Relaxed structures: GeC

In GeC, one Ge atom in 16 was replaced by Al, P or Ga. All runs used one cell of 32 atoms, in which the atoms and the lattice relaxed.

Al substituting for Ge in GeC (F-43m), 1 in 16, relaxed in r2SCAN (VASP):
{"group": "I-43m", "cell": {"a": 9.146}, "sites": [["Al", "2a", 0, 0, 0], ["C", "8c", 0.1262, 0.1262, 0.8738], ["C", "24g", 0.1246, 0.1246, 0.375], ["Ge", "6b", 0, 0, 0.5], ["Ge", "24g", 0.0014, 0.2493, 0.7507]]}

Al substituting for Ge in GeC (F-43m), 1 in 16, relaxed in PBEsol (Quantum ESPRESSO):
{"group": "I-43m", "cell": {"a": 9.132}, "sites": [["Al", "2a", 0, 0, 0], ["C", "8c", 0.1265, 0.1265, 0.8735], ["C", "24g", 0.1246, 0.1246, 0.375], ["Ge", "6b", 0, 0, 0.5], ["Ge", "24g", 0.0012, 0.2493, 0.7507]]}

P substituting for Ge in GeC (F-43m), 1 in 16, spin-polarized, relaxed in r2SCAN (VASP):
{"group": "I-43m", "cell": {"a": 9.096}, "sites": [["C", "8c", 0.1163, 0.1163, 0.8837], ["C", "24g", 0.1247, 0.3736, 0.6264], ["Ge", "6b", 0, 0, 0.5], ["Ge", "24g", 0.002, 0.2489, 0.2489], ["P", "2a", 0, 0, 0]]}

P substituting for Ge in GeC (F-43m), 1 in 16, spin-polarized, relaxed in PBEsol (Quantum ESPRESSO):
{"group": "I-43m", "cell": {"a": 9.084}, "sites": [["C", "8c", 0.1165, 0.1165, 0.8835], ["C", "24g", 0.1247, 0.3736, 0.6264], ["Ge", "6b", 0, 0, 0.5], ["Ge", "24g", 0.0019, 0.2489, 0.2489], ["P", "2a", 0, 0, 0]]}

Ga substituting for Ge in GeC (F-43m), 1 in 16, relaxed in r2SCAN (VASP) (doubtful):
{"group": "I-43m", "cell": {"a": 9.151}, "sites": [["C", "8c", 0.1275, 0.1275, 0.8725], ["C", "24g", 0.1245, 0.1245, 0.3749], ["Ga", "2a", 0, 0, 0], ["Ge", "6b", 0, 0, 0.5], ["Ge", "24g", 0.0012, 0.2496, 0.7504]]}

Ga substituting for Ge in GeC (F-43m), 1 in 16, relaxed in PBEsol (Quantum ESPRESSO):
{"group": "I-43m", "cell": {"a": 9.136}, "sites": [["C", "8c", 0.1274, 0.1274, 0.8726], ["C", "24g", 0.1245, 0.1245, 0.3749], ["Ga", "2a", 0, 0, 0], ["Ge", "6b", 0, 0, 0.5], ["Ge", "24g", 0.0011, 0.2496, 0.7504]]}
